Relaxed structures: Ba2SrIn2AsP3

In Ba2SrIn2AsP3, every In atom was replaced by Al, Ga, Sb or Tl. Each began in the structure of Ba2SrIn2AsP3, and the atoms and the lattice relaxed within its symmetry.

Ba2SrIn2AsP3 (Cm), relaxed in r2SCAN:
{"group": "Cm", "cell": {"a": 16.467, "b": 4.279, "c": 7.805, "beta": 109.09}, "sites": [["As", "2a", 0.4766, 0, 0.2694], ["Ba", "2a", 0.1247, 0, 0.5496], ["Ba", "2a", 0.3751, 0.5, 0.456], ["In", "2a", 0.1679, 0.5, 0.9861], ["In", "2a", 0.3303, 0, 0.0114], ["P", "2a", 0.0263, 0.5, 0.7355], ["P", "2a", 0.2138, 0, 0.1946], ["P", "2a", 0.2854, 0.5, 0.8021], ["Sr", "2a", 0.4998, 0.5, 0.9952]]}

Ba2SrIn2AsP3 (Cm), relaxed in r2SCAN+D3(BJ):
{"group": "Cm", "cell": {"a": 16.332, "b": 4.256, "c": 7.745, "beta": 109.03}, "sites": [["As", "2a", 0.4773, 0, 0.2702], ["Ba", "2a", 0.1252, 0, 0.5491], ["Ba", "2a", 0.3748, 0.5, 0.4565], ["In", "2a", 0.1676, 0.5, 0.9871], ["In", "2a", 0.3305, 0, 0.0108], ["P", "2a", 0.0257, 0.5, 0.7344], ["P", "2a", 0.2139, 0, 0.1967], ["P", "2a", 0.2853, 0.5, 0.8004], ["Sr", "2a", 0.4997, 0.5, 0.9949]]}

Ba2SrIn2AsP3 (Cm), relaxed in r2SCAN50+SOC:
{"group": "Cm", "cell": {"a": 16.412, "b": 4.234, "c": 7.806, "beta": 109.46}, "sites": [["As", "2a", 0.4757, 0, 0.2657], ["Ba", "2a", 0.1232, 0, 0.5484], ["Ba", "2a", 0.3766, 0.5, 0.4575], ["In", "2a", 0.1686, 0.5, 0.9862], ["In", "2a", 0.3296, 0, 0.0114], ["P", "2a", 0.0271, 0.5, 0.7388], ["P", "2a", 0.2141, 0, 0.1915], ["P", "2a", 0.2853, 0.5, 0.8051], ["Sr", "2a", 0.4999, 0.5, 0.9954]]}

Ba2SrAl2AsP3 (Cm), relaxed in PBEsol:
{"group": "Cm", "cell": {"a": 15.863, "b": 4.068, "c": 7.701, "beta": 110.79}, "sites": [["Al", "2a", 0.1716, 0.5, 0.9733], ["Al", "2a", 0.3262, 0, 0.0228], ["As", "2a", 0.4727, 0, 0.2648], ["Ba", "2a", 0.1261, 0, 0.5514], ["Ba", "2a", 0.3736, 0.5, 0.4557], ["P", "2a", 0.0304, 0.5, 0.7404], ["P", "2a", 0.2121, 0, 0.1707], ["P", "2a", 0.2871, 0.5, 0.8255], ["Sr", "2a", 0.0002, 0, 0.9954]]}

Ba2SrAl2AsP3 (Cm), relaxed in HSE06:
{"group": "Cm", "cell": {"a": 16.113, "b": 4.091, "c": 7.875, "beta": 111.67}, "sites": [["Al", "2a", 0.1721, 0.5, 0.9712], ["Al", "2a", 0.3258, 0, 0.024], ["As", "2a", 0.472, 0, 0.2607], ["Ba", "2a", 0.1238, 0, 0.554], ["Ba", "2a", 0.3754, 0.5, 0.4537], ["P", "2a", 0.0309, 0.5, 0.745], ["P", "2a", 0.2131, 0, 0.1643], ["P", "2a", 0.2864, 0.5, 0.8309], ["Sr", "2a", 0.0005, 0, 0.9962]]}

Ba2SrGa2AsP3 (Cm), relaxed in PBEsol:
{"group": "Cm", "cell": {"a": 15.745, "b": 4.122, "c": 7.572, "beta": 110.09}, "sites": [["As", "2a", 0.4755, 0, 0.2736], ["Ba", "2a", 0.1307, 0, 0.5569], ["Ba", "2a", 0.3691, 0.5, 0.4502], ["Ga", "2a", 0.1676, 0.5, 0.9743], ["Ga", "2a", 0.3302, 0, 0.0216], ["P", "2a", 0.0277, 0.5, 0.732], ["P", "2a", 0.2117, 0, 0.1716], ["P", "2a", 0.2875, 0.5, 0.8242], ["Sr", "2a", 0.0001, 0, 0.9954]]}

Ba2SrGa2AsP3 (Cm), relaxed in r2SCAN50+SOC:
{"group": "Cm", "cell": {"a": 16.029, "b": 4.084, "c": 7.83, "beta": 111.33}, "sites": [["As", "2a", 0.4732, 0, 0.2625], ["Ba", "2a", 0.1252, 0, 0.5559], ["Ba", "2a", 0.3742, 0.5, 0.4517], ["Ga", "2a", 0.1691, 0.5, 0.9719], ["Ga", "2a", 0.3289, 0, 0.0236], ["P", "2a", 0.0295, 0.5, 0.743], ["P", "2a", 0.2134, 0, 0.1649], ["P", "2a", 0.2863, 0.5, 0.8301], ["Sr", "2a", 0.0003, 0, 0.9965]]}

Ba2SrGa2AsP3 (Cm), relaxed in HSE06:
{"group": "Cm", "cell": {"a": 16.052, "b": 4.119, "c": 7.795, "beta": 110.84}, "sites": [["As", "2a", 0.4737, 0, 0.2664], ["Ba", "2a", 0.1266, 0, 0.5568], ["Ba", "2a", 0.3727, 0.5, 0.4512], ["Ga", "2a", 0.1686, 0.5, 0.9722], ["Ga", "2a", 0.3293, 0, 0.023], ["P", "2a", 0.0292, 0.5, 0.7397], ["P", "2a", 0.213, 0, 0.1673], ["P", "2a", 0.2865, 0.5, 0.8272], ["Sr", "2a", 0.0003, 0, 0.9962]]}

Ba2SrSb2AsP3 (Cm), relaxed in PBEsol:
{"group": "Cm", "cell": {"a": 15.545, "b": 4.664, "c": 6.902, "beta": 98.83}, "sites": [["As", "2a", 0.011, 0.5, 0.3292], ["Ba", "2a", 0.1359, 0, 0.5865], ["Ba", "2a", 0.3656, 0.5, 0.4188], ["P", "2a", 0.2258, 0, 0.2032], ["P", "2a", 0.2763, 0.5, 0.8011], ["P", "2a", 0.4901, 0, 0.6623], ["Sb", "2a", 0.1635, 0.5, 0.0863], ["Sb", "2a", 0.3344, 0, 0.9253], ["Sr", "2a", 0.4973, 0.5, 0.9872]]}

Ba2SrSb2AsP3 (Cm), relaxed in HSE06:
{"group": "Cm", "cell": {"a": 16.106, "b": 4.65, "c": 7.085, "beta": 98.19}, "sites": [["As", "2a", 0.4851, 0, 0.6863], ["Ba", "2a", 0.1292, 0, 0.5846], ["Ba", "2a", 0.358, 0.5, 0.4132], ["P", "2a", 0.2177, 0, 0.2036], ["P", "2a", 0.2716, 0.5, 0.7852], ["P", "2a", 0.4998, 0, 0.359], ["Sb", "2a", 0.1788, 0.5, 0.0557], ["Sb", "2a", 0.3435, 0, 0.8664], ["Sr", "2a", 0.0164, 0, 0.046]]}

Ba2SrTl2AsP3 (Cm), relaxed in PBEsol:
{"group": "Cm", "cell": {"a": 16.27, "b": 4.511, "c": 7.136, "beta": 106.39}, "sites": [["As", "2a", 0.4927, 0, 0.3582], ["Ba", "2a", 0.1374, 0, 0.5764], ["Ba", "2a", 0.3571, 0.5, 0.4204], ["P", "2a", 0.0085, 0.5, 0.704], ["P", "2a", 0.2072, 0, 0.1947], ["P", "2a", 0.2804, 0.5, 0.7707], ["Sr", "2a", 0.0046, 0, 0.009], ["Tl", "2a", 0.1655, 0.5, 0.9799], ["Tl", "2a", 0.3466, 0, 0.9867]]}

Ba2SrTl2AsP3 (Cm), relaxed in r2SCAN+D3(BJ):
{"group": "Cm", "cell": {"a": 16.695, "b": 4.485, "c": 7.187, "beta": 106.41}, "sites": [["As", "2a", 0.0096, 0.5, 0.6294], ["Ba", "2a", 0.1449, 0, 0.5815], ["Ba", "2a", 0.3651, 0.5, 0.4241], ["P", "2a", 0.225, 0, 0.2385], ["P", "2a", 0.2966, 0.5, 0.8053], ["P", "2a", 0.4905, 0, 0.2849], ["Sr", "2a", 0.4906, 0.5, 0.977], ["Tl", "2a", 0.1463, 0.5, 0.0382], ["Tl", "2a", 0.3313, 0, 0.0211]]}

Ba2SrTl2AsP3 (Cm), relaxed in HSE06:
{"group": "Cm", "cell": {"a": 16.845, "b": 4.486, "c": 7.256, "beta": 106.69}, "sites": [["As", "2a", 0.0113, 0.5, 0.6252], ["Ba", "2a", 0.1446, 0, 0.5776], ["Ba", "2a", 0.3666, 0.5, 0.428], ["P", "2a", 0.2261, 0, 0.2401], ["P", "2a", 0.2981, 0.5, 0.8093], ["P", "2a", 0.4874, 0, 0.2792], ["Sr", "2a", 0.4897, 0.5, 0.978], ["Tl", "2a", 0.1472, 0.5, 0.0387], ["Tl", "2a", 0.3291, 0, 0.0238]]}

Ba2SrTl2AsP3 (Cm), held on the lattice of Ba2SrIn2AsP3, relaxed in r2SCAN:
{"group": "Cm", "cell": {"a": 16.467, "b": 4.279, "c": 7.804, "beta": 109.1}, "sites": [["As", "2a", 0.4793, 0, 0.278], ["Ba", "2a", 0.1285, 0, 0.5549], ["Ba", "2a", 0.3724, 0.5, 0.4503], ["P", "2a", 0.0246, 0.5, 0.725], ["P", "2a", 0.2148, 0, 0.2097], ["P", "2a", 0.2858, 0.5, 0.7883], ["Sr", "2a", 0.4981, 0.5, 0.9927], ["Tl", "2a", 0.1635, 0.5, 0.9975], ["Tl", "2a", 0.333, 0, 0.0035]]}

Ba2SrTl2AsP3 (Cm), held on the lattice of Ba2SrIn2AsP3, relaxed in PBEsol:
{"group": "Cm", "cell": {"a": 16.196, "b": 4.249, "c": 7.62, "beta": 108.71}, "sites": [["As", "2a", 0.4821, 0, 0.299], ["Ba", "2a", 0.1328, 0, 0.5577], ["Ba", "2a", 0.3673, 0.5, 0.4479], ["P", "2a", 0.0208, 0.5, 0.7067], ["P", "2a", 0.2133, 0, 0.2093], ["P", "2a", 0.2855, 0.5, 0.7876], ["Sr", "2a", 0.4996, 0.5, 0.994], ["Tl", "2a", 0.1633, 0.5, 0.9893], ["Tl", "2a", 0.3355, 0, 0.0084]]}

Ba2SrTl2AsP3 (Cm), held on the lattice of Ba2SrIn2AsP3, relaxed in HSE06:
{"group": "Cm", "cell": {"a": 16.466, "b": 4.267, "c": 7.782, "beta": 109.04}, "sites": [["As", "2a", 0.478, 0, 0.2779], ["Ba", "2a", 0.128, 0, 0.5544], ["Ba", "2a", 0.3725, 0.5, 0.4511], ["P", "2a", 0.0259, 0.5, 0.726], ["P", "2a", 0.2148, 0, 0.2086], ["P", "2a", 0.2856, 0.5, 0.7889], ["Sr", "2a", 0.4984, 0.5, 0.9928], ["Tl", "2a", 0.1642, 0.5, 0.9979], ["Tl", "2a", 0.3327, 0, 0.0025]]}
